Cubic Be4SO3 from first principles

This crystal was built from BeS (F-43m) by replacing 75% of the S by O in an ordered pattern.

Our DFT code relaxed the cell in r2SCAN, with our DFT code's soft PAW datasets, plane waves to 500 eV, Gaussian smearing of 0.02 eV. A copy was also relaxed with the hybrid HSE06 (VASP), PBEsol (our DFT code) and the machine-learned potential SevenNet-l3i5+D3(BJ).

Computing times, on virtual CPUs of a shared AMD EPYC server
Method | k-points | One run
r2SCAN (our DFT code) | 5×5×5 | 17 s on 1 CPU
PBEsol (our DFT code) | 5×5×5 | 8.4 s on 1 CPU
r2SCAN+D4 (our DFT code) | 5×5×5 | 17 s on 1 CPU
HSE06 (VASP) | 4×4×4 | not given
RPA@r2SCAN (VASP) | n/a | not given
SevenNet-l3i5+D3(BJ) | n/a | 1.9 s on 1 CPU
One run is the wall time to compute the 8-atom cell from scratch, at fixed geometry with those k-points, plus any analysis of its bands, orbitals and charges, which differs between methods. Semilocal runs correct the energies, forces and stresses of HSE06 (VASP) for a coarse k-mesh, and a single run's time leaves them out. The RPA's time for a cell covers about twenty starts of its program, on the primitive cell and several k-meshes, which count as one run.

The HSE06 k-mesh is coarse, which can put its gap about 0.05 eV off.

The crystal is cubic (P-43m). Its primitive cell in extended XYZ format, in Å:
8
Lattice="0 0 -4.0953 0 4.0953 0 4.0953 0 0" pbc="T T T"
Be 3.997 0.098 -0.098
Be 2.146 1.949 -0.098
Be 2.146 0.098 -1.949
Be 3.997 1.949 -1.949
O 3.071 3.071 -1.024
O 1.024 1.024 -1.024
O 3.071 1.024 -3.071
S 1.024 3.071 -3.071

Be has 3 O at 1.72 and 1 S at 1.94 Å.

Property | r2SCAN | HSE06 | PBEsol | SevenNet-l3i5+D3(BJ)
Band gap (eV) | 3.35 | 3.99 | 2.44 | n/a
Volume per atom (Å³) | 8.59 | 8.52 | 8.54 | 7.99
Mean static permittivity | 9.3 | n/a | 9.3 | n/a
Bulk modulus (GPa) | n/a | 174 | 168 | 152
Harmonic-mean electron mass (m_e) | 0.460 | 0.444 | 0.448 | n/a
Mean electronic permittivity | 3.65 | n/a | 3.94 | n/a

In r2SCAN the gap is direct in this ordered cell; the valence edge is mainly S p and O p; the conduction edge is mainly Be p and Be s. Local-orbital LDA in the program GPAW disagrees on the harmonic-mean electron mass, giving 0.696 m_e.

At 0 K, r2SCAN finds no imaginary vibration at the zone centre. Its r2SCAN energy of mixing from BeS and BeO in the F-43m structure is +298 meV/atom. The RPA's numerical error is about 5 meV per atom in a crystal with a clear gap and 15 in one without, or at times three times that, so it doesn't resolve smaller differences. In RPA@r2SCAN (VASP), at the r2SCAN geometry, this crystal's energy of mixing from BeS and BeO in the F-43m structure is 291.9 meV/atom.